Trigonal Cr4Cd2CAs from first principles

This crystal was built from Cr4Zn2CN (P-3m1) by replacing N by As, then replacing Zn by Cd.

Our DFT code relaxed the cell in PBEsol, with our DFT code's soft PAW datasets, plane waves to 420 eV, Gaussian smearing of 0.1 eV. A copy was also relaxed with the hybrid HSE06 (our DFT code) and the machine-learned potential PET-OMat-S.

Computing times, on virtual CPUs of a shared AMD EPYC server
Method | k-points | One run
PBEsol (our DFT code) | 15×15×3 | 48 s on 1 CPU
r2SCAN (our DFT code) | 15×15×3 | 43 s on 1 CPU
TM (VASP) | 15×15×3 | not given
HSE06 (our DFT code) | 12×12×3 | 36 s on 8 CPUs
HISS (our DFT code) | 12×12×3 | 55 s on 8 CPUs
PET-OMat-S | n/a | under 1 s on 1 CPU
One run is the wall time to compute the 8-atom cell from scratch, at fixed geometry with those k-points, plus any analysis of its bands, orbitals and charges, which differs between methods.

The properties listed below are for a state without spin. A further run found that under PBEsol a magnetic state lies lower, so the missing moment comes from the set-up and isn't that functional's prediction. Bulk Cr4Cd2CAs was computed without spin, since parallel spins gain little or nothing in it. At its relaxed geometry under PBEsol, an antiparallel start keeps its moments and ends about 55 meV per magnetic atom lower, so the moment, gap and stability given are not the ground state's. The formation energy's elemental references include diamond-cubic C. HSE06 tends to make a metal's bands too wide and its moments too large, so a GGA is often nearer to measurement. The density of states is a broadened average over interpolated bands, and can be 20% or more from the value at the Fermi level itself.

The crystal is trigonal (P-3m1). Its primitive cell in POSCAR format:
Cr4Cd2CAs
1.0
2.8581 0 0
-1.429 2.4752 0
0 0 14.9277
C As Cr Cd
1 1 4 2
Direct
0 0 0
0 0 0.5
0.3333 0.6667 0.0675
0.6667 0.3333 0.9325
0.3333 0.6667 0.3787
0.6667 0.3333 0.6213
0.3333 0.6667 0.7748
0.6667 0.3333 0.2252

At 0 K, PBEsol finds no imaginary vibration at the zone centre. In PBEsol it is unstable against its elements, as long as it has no moment.

Formation energy (eV/atom): PBEsol gives 0.226, PET-OMat-S gives 0.247
Volume per atom (Å³): PBEsol gives 13.20, HSE06 gives 13.28, PET-OMat-S gives 15.02
Bulk modulus (GPa): PBEsol gives 164, PET-OMat-S gives 65
Density of states at E_F (states/eV per atom): PBEsol gives 0.99, HSE06 gives 0.56

It has no band gap in PBEsol, and the states at the Fermi level are mainly Cr d. It has none in HSE06 or HISS either. r2SCAN in our DFT code disagrees on the formation energy, giving 0.419 eV/atom. PBEsol+DMFT in the program w2dynamics has no result, as its moments came out too far above those with which the cell was relaxed.